Crystal record: LaAl2Sb (P4/mmm)

LaAl2Sb was built from LaSn2Sb (P4/mmm) by replacing Sn by Al.

Structure relaxed by r2SCAN in our DFT code. Relaxed separately: the hybrid HSE06 (our DFT code) and PBEsol (our DFT code).

Computing times, on virtual CPUs of a shared AMD EPYC server
Method | k-points | One run
r2SCAN (our DFT code) | 8×8×8 | 33 s on 1 CPU
r2SCAN (GPAW) | 8×8×8 | not given
PBEsol (our DFT code) | 8×8×8 | 23 s on 1 CPU
MS-B86bl (VASP) | 8×8×8 | not given
r2SCAN+SOC (our DFT code) | 8×8×8 | 47 s on 1 CPU
HSE06 (our DFT code) | 7×7×7 | 41 s on 2 CPUs
HSE12s (our DFT code) | 7×7×7 | 40 s on 2 CPUs
RPA@r2SCAN (VASP) | n/a | not given
One run is the wall time to compute the 4-atom cell from scratch, at fixed geometry with those k-points, plus any analysis of its bands, orbitals and charges, which differs between methods. The RPA's time for a cell covers about twenty starts of its program, on the primitive cell and several k-meshes, which count as one run.

A machine-learned potential finds that this structure, once disturbed, distorts and gains at least 8 meV per atom. HSE06 tends to make a metal's bands too wide and its moments too large, so a GGA is often nearer to measurement. The density of states is a broadened average over interpolated bands, and can be 20% or more from the value at the Fermi level itself.

data_LaAl2Sb
_symmetry_space_group_name_H-M 'P4/mmm'
_symmetry_Int_Tables_number 123
_cell_length_a 4.582
_cell_length_b 4.582
_cell_length_c 4.595
_cell_angle_alpha 90
_cell_angle_beta 90
_cell_angle_gamma 90
loop_
_atom_site_label
_atom_site_fract_x
_atom_site_fract_y
_atom_site_fract_z
Al1 0 0.5 0.5
Sb1 0.5 0.5 0
La1 0 0 0

At 0 K, PBEsol finds no imaginary vibration at the zone centre, though HSE06 finds it unstable, with imaginary vibration at the zone centre (down to 36i cm⁻¹). The RPA's numerical error is about 5 meV per atom in a crystal with a clear gap and 15 in one without, or at times three times that, so it doesn't resolve smaller differences. In RPA@r2SCAN (VASP), at the r2SCAN geometry, this crystal's formation energy from the elements is −0.478 eV/atom.

Formation energy (eV/atom): r2SCAN gives −0.439, HSE06 gives −0.497, PBEsol gives −0.466
Volume per atom (Å³): r2SCAN gives 24.12, HSE06 gives 23.90, PBEsol gives 23.23
Bulk modulus (GPa): HSE06 gives 62, PBEsol gives 66
Density of states at E_F (states/eV per atom): r2SCAN gives 0.46, HSE06 gives 0.34, PBEsol gives 0.49
Shear modulus (GPa): HSE06 gives 40, PBEsol gives 36
Debye temperature from elasticity (K): HSE06 gives 309, PBEsol gives 293

It has no band gap in r2SCAN. It has none in HSE06 or HSE12s either. The machine-learned potential MACE-MPA-0 disagrees on the shear modulus, giving 20 GPa.